Monoclinic C16H8F2N2Te2 from first principles

This crystal was modelled from C16H8F2N2O2 (P21/c) by replacing O by Te.

How was it computed?
We optimised the atoms and lattice with plane-wave rVV10 in our DFT code, keeping the symmetry.

Computing times, on virtual CPUs of a shared AMD EPYC server
Method | k-points | One run
rVV10 (our DFT code) | 4×6×3 | 2.6 min on 2 CPUs
r2SCAN+D3(BJ) (our DFT code) | 4×6×3 | 1.8 min on 2 CPUs
HLE17 (VASP) | 4×6×3 | not given
HSE06+D3(BJ) (our DFT code) | 4×6×3 | 2.3 min on 16 CPUs
One run is the wall time to compute the 60-atom cell from scratch, at fixed geometry with those k-points, plus any analysis of its bands, orbitals and charges, which differs between methods.

An atom moved by 1.0 Å as the cell relaxed, so its bonds may not be those that it was built with. The cell's proportions changed by 25% as it relaxed. The formation energy's elemental references include diamond-cubic C. The density of states is a broadened average over interpolated bands, and can be 20% or more from the value at the Fermi level itself.

Where are the atoms?
Monoclinic, P21/c (No. 14), with a = 8.387 Å, b = 6.000 Å, c = 14.931 Å, β = 104.4°
H 4e (0.339, 0.395, 0.3540), 4e (0.242, 0.602, 0.1380), 4e (0.069, 0.865, 0.0278), 4e (0.126, 0.027, 0.2949)
C 4e (0.447, 0.094, 0.0000), 4e (0.416, 0.227, 0.0725), 4e (0.299, 0.395, 0.0301), 4e (0.226, 0.577, 0.0640), 4e (0.126, 0.723, 0.0025), 4e (0.906, 0.319, 0.0926), 4e (0.844, 0.499, 0.1308), 4e (0.261, 0.140, 0.4327)
N 4e (0.350, 0.323, 0.4171)
Te 4e (0.524, 0.217, 0.2170)
F 4e (0.008, 0.172, 0.1515)

What does the calculation predict?
Formation energy (eV/atom): rVV10 gives −0.108
Volume per atom (Å³): rVV10 gives 12.13
Density of states within 0.4 eV of E_F (states/eV per atom): rVV10 gives 0.06

It has no band gap in rVV10, and the states at the Fermi level are mainly Te p and C p.